Relaxed structures: AlSCl

In AlSCl, every Al atom was replaced by Ga or In. Each began in the structure of AlSCl, and the atoms and the lattice relaxed within its symmetry.

AlSCl (P21/m), relaxed in HSE06+D3 (VASP):
{"group": "P2_1/m", "cell": {"a": 5.608, "b": 3.644, "c": 7.563, "beta": 90.18}, "sites": [["Al", "2e", 0.0325, 0.75, 0.1577], ["Cl", "2e", 0.2655, 0.75, 0.372], ["S", "2e", 0.2081, 0.75, 0.881]]}

AlSCl (P21/m), relaxed in LDA (SIESTA):
{"group": "P2_1/m", "cell": {"a": 5.158, "b": 3.584, "c": 7.09, "beta": 91.94}, "sites": [["Al", "2e", 0.0199, 0.25, 0.8289], ["Cl", "2e", 0.2719, 0.25, 0.6014], ["S", "2e", 0.2434, 0.25, 0.1206]]}

GaSCl (P21/m), relaxed in rVV10 (our DFT code):
{"group": "P2_1/m", "cell": {"a": 5.268, "b": 3.71, "c": 7.431, "beta": 91.51}, "sites": [["Cl", "2e", 0.2738, 0.25, 0.6048], ["Ga", "2e", 0.021, 0.25, 0.8289], ["S", "2e", 0.2393, 0.25, 0.1193]]}

GaSCl (P21/m), relaxed in r2SCAN+D3(BJ) (our DFT code):
{"group": "P2_1/m", "cell": {"a": 5.356, "b": 3.653, "c": 7.392, "beta": 91.05}, "sites": [["Cl", "2e", 0.2699, 0.25, 0.6099], ["Ga", "2e", 0.0242, 0.25, 0.8322], ["S", "2e", 0.229, 0.25, 0.1192]]}

GaSCl (P21/m), relaxed in LDA (SIESTA):
{"group": "P2_1/m", "cell": {"a": 5.106, "b": 3.614, "c": 7.159, "beta": 92.27}, "sites": [["Cl", "2e", 0.2766, 0.25, 0.598], ["Ga", "2e", 0.0195, 0.25, 0.8274], ["S", "2e", 0.2504, 0.25, 0.1211]]}

InSCl (P21/m), relaxed in HSE06+D3 (VASP):
{"group": "P2_1/m", "cell": {"a": 5.472, "b": 3.977, "c": 7.782, "beta": 93.58}, "sites": [["Cl", "2e", 0.2715, 0.25, 0.5983], ["In", "2e", 0.0065, 0.25, 0.8193], ["S", "2e", 0.2435, 0.25, 0.1164]]}

InSCl (P21/m), relaxed in rVV10 (our DFT code) (doubtful: it relaxed to a cell whose proportions differ from the given one's by over 8%):
{"group": "P2_1/m", "cell": {"a": 5.031, "b": 4.075, "c": 7.701, "beta": 95.34}, "sites": [["Cl", "2e", 0.2786, 0.25, 0.5863], ["In", "2e", 0.0182, 0.75, 0.1906], ["S", "2e", 0.2791, 0.25, 0.1124]]}

InSCl (P21/m), relaxed in r2SCAN+D3(BJ) (our DFT code):
{"group": "P2_1/m", "cell": {"a": 5.194, "b": 3.991, "c": 7.595, "beta": 95.0}, "sites": [["Cl", "2e", 0.2734, 0.25, 0.5886], ["In", "2e", 0.0102, 0.75, 0.1887], ["S", "2e", 0.2645, 0.25, 0.1143]]}

GaSCl (P21/m), held on the lattice of AlSCl, relaxed in HSE06+D3 (VASP):
{"group": "P2_1/m", "cell": {"a": 5.609, "b": 3.644, "c": 7.562, "beta": 90.19}, "sites": [["Cl", "2e", 0.2685, 0.75, 0.3816], ["Ga", "2e", 0.0301, 0.75, 0.1639], ["S", "2e", 0.2144, 0.75, 0.8826]]}

GaSCl (P21/m), held on the lattice of AlSCl, relaxed in rVV10 (our DFT code):
{"group": "P2_1/m", "cell": {"a": 5.324, "b": 3.676, "c": 7.401, "beta": 90.83}, "sites": [["Cl", "2e", 0.2737, 0.25, 0.6024], ["Ga", "2e", 0.0214, 0.25, 0.828], ["S", "2e", 0.2384, 0.25, 0.1178]]}

GaSCl (P21/m), held on the lattice of AlSCl, relaxed in r2SCAN+D3(BJ) (our DFT code):
{"group": "P2_1/m", "cell": {"a": 5.376, "b": 3.642, "c": 7.396, "beta": 90.51}, "sites": [["Cl", "2e", 0.2701, 0.25, 0.6089], ["Ga", "2e", 0.0247, 0.25, 0.8321], ["S", "2e", 0.2284, 0.25, 0.1179]]}

GaSCl (P21/m), held on the lattice of AlSCl, relaxed in LDA (SIESTA):
{"group": "P2_1/m", "cell": {"a": 5.158, "b": 3.584, "c": 7.091, "beta": 91.96}, "sites": [["Cl", "2e", 0.2763, 0.25, 0.5951], ["Ga", "2e", 0.0189, 0.25, 0.8257], ["S", "2e", 0.2499, 0.25, 0.1205]]}
